Relaxed structures from a DFT study of Rh on Al's site in AlAs (F-43m)

They can include metastable forms and reference structures, such as a clean host or a free molecule. Learned potentials proposed many of the starting structures, and made any amorphous part.

A periodic cell (Al26As27Rh, charge -2, net moment 2 μB), relaxed in DD-RSH-CAM:
54
Lattice="-8.5181 0 8.5181 0 8.5181 8.5181 -8.5181 8.5181 0" pbc="T T T"
Al -5.651 8.514 2.868
As -9.94 9.933 4.25
As -4.258 4.243 4.26
As -7.101 7.08 4.262
Al -5.694 5.654 5.696
Al -8.516 8.511 5.674
Al -2.864 8.514 5.652
Al -11.34 11.35 5.695
As -7.099 4.205 7.103
As -9.936 7.08 7.1
As -4.26 7.079 7.102
As -12.787 9.935 7.096
As -7.094 9.948 7.098
As -9.937 12.811 7.101
Rh -8.528 0.24 8.509
Al -8.517 5.632 8.519
Al -11.364 8.51 8.519
Al -5.67 8.511 8.519
Al -8.516 11.383 8.519
Al -14.208 11.308 8.584
Al -11.308 14.251 8.577
As -9.933 4.205 9.938
As -12.775 7.08 9.937
As -7.1 7.08 9.937
As -9.941 9.949 9.939
As -4.247 9.934 9.942
As -12.768 12.791 9.919
As -7.098 12.813 9.937
As -9.858 15.7 9.868
As -15.536 9.894 10.023
Al -11.34 5.654 11.342
Al -16.971 11.309 11.35
Al -5.694 11.35 11.341
Al -8.574 14.248 11.314
Al -11.316 16.982 11.318
Al -8.518 8.512 11.363
Al -11.368 11.374 11.372
Al -14.182 14.179 11.37
As -9.932 7.08 12.775
As -12.776 9.938 12.778
As -7.093 9.933 12.787
As -15.633 12.793 12.785
As -9.921 12.793 12.77
As -12.777 15.635 12.777
Al -8.578 11.315 14.202
Al -14.183 11.375 14.186
Al -16.978 14.25 14.245
Al -11.371 14.178 14.185
Al -14.236 16.982 14.238
As -10.031 9.919 15.518
As -12.786 12.792 15.635
As -15.69 15.701 15.694
Al -11.349 11.315 16.975
Al -14.241 14.25 16.98

A periodic cell (Al26As27Rh, charge +1, net moment 1 μB), relaxed in DD-RSH-CAM:
54
Lattice="-8.5181 0 8.5181 0 8.5181 8.5181 -8.5181 8.5181 0" pbc="T T T"
Al -5.662 5.693 0.042
Al -2.845 0.07 2.844
Al -5.68 2.854 2.835
Al -2.827 5.65 2.833
Al -8.529 11.341 2.841
Al -8.479 5.692 2.854
Al -5.631 8.487 2.884
As -4.257 4.258 4.26
As -7.085 7.101 4.284
As -9.927 9.944 4.28
Al -2.876 8.499 5.639
Al -5.671 0.07 5.671
Al -2.832 2.854 5.681
Al -11.346 5.685 5.687
Al -5.686 5.652 5.687
Al -0.038 5.699 5.668
Al -8.511 8.514 5.695
Al -5.683 11.358 5.686
As -7.11 4.235 7.104
As -9.929 7.096 7.105
As -4.283 7.105 7.083
As -12.751 9.944 7.105
As -7.101 9.949 7.101
As -9.932 12.789 7.1
Rh -8.514 0.037 8.519
Al -8.515 5.668 8.517
Al -2.847 5.7 8.472
Al -11.338 8.514 8.523
Al -5.694 8.515 8.512
Al -14.194 11.338 8.499
Al -2.84 11.339 8.524
Al -8.515 11.364 8.519
As -9.926 4.236 9.925
As -7.104 7.099 9.93
As -9.932 9.948 9.933
As -4.28 9.945 9.927
As -12.772 12.785 9.938
As -7.099 12.79 9.936
As -9.893 15.668 9.905
As -12.747 7.1 9.95
As -15.593 9.843 9.96
Al -5.688 5.687 11.346
Al -8.521 8.515 11.342
Al -11.348 11.358 11.35
As -9.949 7.104 12.752
As -7.105 9.947 12.754
As -12.776 9.968 12.776
As -15.611 12.786 12.781
As -9.941 12.787 12.771
As -12.776 15.618 12.776
Al -8.513 11.34 14.19
As -9.955 9.859 15.593
As -12.779 12.786 15.612
As -15.646 15.667 15.659

A periodic cell (Al26As27Rh, charge -4), relaxed in DD-RSH-CAM:
54
Lattice="-8.5181 0 8.5181 0 8.5181 8.5181 -8.5181 8.5181 0" pbc="T T T"
Al -2.027 2.003 0.455
As -4.276 4.263 4.231
As -7.12 7.109 4.213
As -9.947 9.94 4.244
Al -2.838 2.842 5.673
Al -5.713 5.685 5.663
Al -8.52 8.515 5.668
As -7.105 4.215 7.059
As -9.946 7.07 7.089
As -4.253 7.081 7.071
As -12.803 9.942 7.081
As -7.078 9.943 7.096
As -9.947 12.813 7.092
Al -8.527 5.614 8.507
Al -11.393 8.493 8.505
Al -5.64 8.509 8.519
Rh -0.382 8.87 8.537
Al -8.513 11.379 8.507
Al -14.248 11.305 8.587
Al -11.331 14.241 8.588
As -12.854 7.092 9.89
As -7.09 7.064 9.919
As -15.721 9.905 9.875
As -9.955 9.94 9.915
As -12.803 12.782 9.92
As -7.107 12.847 9.89
As -9.943 15.718 9.894
As -9.913 4.203 9.954
As -4.214 9.88 9.981
Al -11.387 5.65 11.263
Al -8.529 8.497 11.333
Al -14.277 8.604 11.269
Al -5.667 11.371 11.262
Al -8.615 14.267 11.269
Al -16.924 11.361 11.381
Al -11.388 11.357 11.37
Al -14.2 14.166 11.399
Al -11.388 16.911 11.414
As -9.959 7.035 12.705
As -12.844 9.936 12.731
As -7.059 9.942 12.688
As -9.96 12.836 12.724
As -15.598 12.796 12.865
As -12.82 15.567 12.878
Al -11.393 8.488 14.083
Al -8.528 11.367 14.059
Al -5.785 8.468 14.25
Al -14.087 11.43 14.274
Al -11.435 14.074 14.279
Al -16.98 14.297 14.262
As -10.057 10.026 15.212
As -12.668 12.67 15.821
As -15.84 15.85 15.753
Al -14.275 14.255 16.818

A periodic cell (Al26As27Rh, charge -3, net moment 1 μB), relaxed in DD-RSH-CAM:
54
Lattice="-8.5181 0 8.5181 0 8.5181 8.5181 -8.5181 8.5181 0" pbc="T T T"
Al -2.1 2.104 0.392
As -4.273 4.252 4.235
As -7.117 7.091 4.232
As -9.953 9.944 4.266
Al -5.715 5.657 5.668
Al -8.52 8.514 5.677
Al -11.368 11.357 5.693
As -7.124 4.199 7.066
As -9.95 7.073 7.089
As -4.259 7.071 7.065
As -12.82 9.932 7.091
As -7.08 9.944 7.099
As -9.948 12.814 7.095
Rh -8.86 0.448 8.475
Al -8.525 5.628 8.504
Al -11.392 8.492 8.508
Al -5.639 8.51 8.511
Al -8.514 11.38 8.508
Al -14.265 11.296 8.577
Al -11.326 14.251 8.575
As -12.848 7.08 9.895
As -7.087 7.073 9.91
As -9.953 9.938 9.909
As -12.8 12.779 9.912
As -7.104 12.841 9.898
As -9.934 15.766 9.879
As -9.889 4.212 9.966
As -15.712 9.914 9.957
As -4.203 9.872 9.976
Al -11.386 5.639 11.268
Al -8.529 8.496 11.322
Al -14.263 8.558 11.295
Al -5.662 11.366 11.266
Al -8.6 14.283 11.258
Al -16.942 11.376 11.429
Al -11.382 11.354 11.353
Al -14.199 14.175 11.39
Al -11.381 16.928 11.429
As -9.949 7.026 12.698
As -12.85 9.94 12.72
As -7.063 9.933 12.691
As -9.954 12.835 12.707
As -15.582 12.806 12.88
As -12.812 15.564 12.874
Al -11.428 8.45 14.037
Al -8.537 11.352 14.057
Al -14.3 16.978 14.245
Al -14.082 11.426 14.289
Al -11.429 14.073 14.278
Al -16.981 14.293 14.265
As -10.144 10.031 15.177
As -12.642 12.652 15.832
As -15.803 15.808 15.758
Al -14.248 14.226 16.837

A periodic cell (Al26As27Rh, net moment 2 μB), relaxed in DD-RSH-CAM:
54
Lattice="-8.5181 0 8.5181 0 8.5181 8.5181 -8.5181 8.5181 0" pbc="T T T"
Al -5.673 5.663 0.03
Al -2.797 0.025 2.799
Al -2.843 5.682 2.839
Al -8.487 5.66 2.852
As -4.26 4.256 4.258
As -7.086 7.109 4.255
As -9.924 9.947 4.251
Al -5.723 0.024 5.717
Al -8.535 2.846 5.697
Al -2.85 2.82 5.671
Al -11.355 5.688 5.682
Al -5.676 5.682 5.678
Al -0.034 5.661 5.665
Al -8.513 8.516 5.674
As -7.098 4.27 7.097
As -9.938 7.111 7.101
As -4.252 7.111 7.085
As -12.791 9.945 7.112
As -7.09 9.939 7.091
As -9.944 12.75 7.091
Al -11.332 2.842 8.501
Al -5.699 2.846 8.532
Al -8.518 5.683 8.518
Al -2.843 5.665 8.484
Al -11.366 8.516 8.524
Al -5.67 8.517 8.514
Al -8.518 11.34 8.518
Rh -8.509 17.012 8.526
As -9.939 4.27 9.938
As -12.786 7.11 9.95
As -7.098 7.111 9.936
As -15.633 9.932 9.933
As -9.947 9.939 9.945
As -4.245 9.947 9.922
As -12.777 12.789 9.941
As -7.093 12.752 9.944
As -9.879 15.569 9.889
Al -8.505 2.851 11.345
Al -5.678 5.691 11.356
Al -8.522 8.516 11.362
Al -14.205 8.551 11.353
Al -5.67 11.338 11.364
Al -11.363 11.36 11.366
As -9.952 7.11 12.779
As -12.774 9.941 12.78
As -7.114 9.948 12.786
As -15.61 12.789 12.777
As -9.942 12.788 12.78
As -12.775 15.645 12.778
Al -11.342 8.552 14.209
Al -14.187 11.36 14.192
As -9.912 9.923 15.632
As -12.774 12.787 15.616
As -15.675 15.567 15.664

A periodic cell (Al26As27Rh, charge -1, net moment 1 μB), relaxed in DD-RSH-CAM:
54
Lattice="-8.5181 0 8.5181 0 8.5181 8.5181 -8.5181 8.5181 0" pbc="T T T"
Al -2.825 5.645 2.823
Al -8.51 5.699 2.82
Al -11.282 8.515 2.773
Al -5.646 8.517 2.88
As -4.259 4.24 4.259
As -7.083 7.083 4.274
As -9.92 9.94 4.252
Al -5.688 5.645 5.7
Al -0.003 5.701 5.703
Al -8.508 8.509 5.678
Al -11.36 11.33 5.683
As -7.106 4.216 7.109
As -9.935 7.095 7.104
As -4.259 7.088 7.089
As -12.795 9.937 7.117
As -7.089 9.947 7.094
As -9.945 12.768 7.09
Rh -8.529 0.169 8.509
Al -8.517 5.651 8.519
Al -11.366 8.508 8.527
Al -5.669 8.51 8.512
Al -8.517 11.359 8.52
Al -11.317 14.227 8.518
Al -5.712 14.224 8.519
Al -14.219 11.327 8.584
As -9.796 15.649 9.827
As -9.927 4.216 9.931
As -7.1 7.095 9.933
As -9.946 9.946 9.943
As -4.239 9.939 9.919
As -12.765 12.807 9.928
As -7.089 12.768 9.947
As -12.774 7.085 9.951
As -15.558 9.874 10.02
Al -8.525 8.51 11.359
Al -16.975 11.335 11.351
Al -5.676 11.329 11.355
Al -11.364 11.377 11.366
Al -14.183 14.208 11.367
As -9.949 7.085 12.765
As -7.116 9.94 12.787
As -12.776 9.954 12.777
As -15.618 12.809 12.787
As -9.935 12.812 12.765
As -12.776 15.671 12.778
Al -11.387 8.521 14.159
Al -8.578 11.343 14.2
Al -14.186 11.377 14.19
Al -11.369 14.206 14.189
Al -5.753 8.513 14.265
As -10.013 9.907 15.522
As -12.79 12.81 15.624
As -15.749 15.647 15.738
Al -11.341 11.337 16.971
